Relaxed structures: GaSb

A uniaxial stress strained GaSb along [0001]. Positive strain is tensile. The atoms and the rest of the lattice relaxed, so that the only stress is the imposed one.

GaSb (P63mc), -0.5% uniaxial strain along [0001], relaxed in PBE (VASP):
{"group": "P6_3mc", "cell": {"a": 4.384, "c": 7.184}, "sites": [["Ga", "2b", "1/3", "2/3", 0.0001], ["Sb", "2b", "1/3", "2/3", 0.3748]]}

GaSb (P63mc), -1% uniaxial strain along [0001], relaxed in PBE (VASP):
{"group": "P6_3mc", "cell": {"a": 4.39, "c": 7.148}, "sites": [["Ga", "2b", "1/3", "2/3", 0.9997], ["Sb", "2b", "1/3", "2/3", 0.3752]]}

GaSb (P63mc), -1.5% uniaxial strain along [0001], relaxed in PBE (VASP):
{"group": "P6_3mc", "cell": {"a": 4.394, "c": 7.111}, "sites": [["Ga", "2b", "1/3", "2/3", 0.9992], ["Sb", "2b", "1/3", "2/3", 0.3757]]}

GaSb (P63mc), -1.5% uniaxial strain along [0001], other dimensions held, relaxed in PBE (VASP):
{"group": "P6_3mc", "cell": {"a": 4.381, "c": 7.111}, "sites": [["Ga", "2b", "1/3", "2/3", 0.9994], ["Sb", "2b", "1/3", "2/3", 0.3755]]}
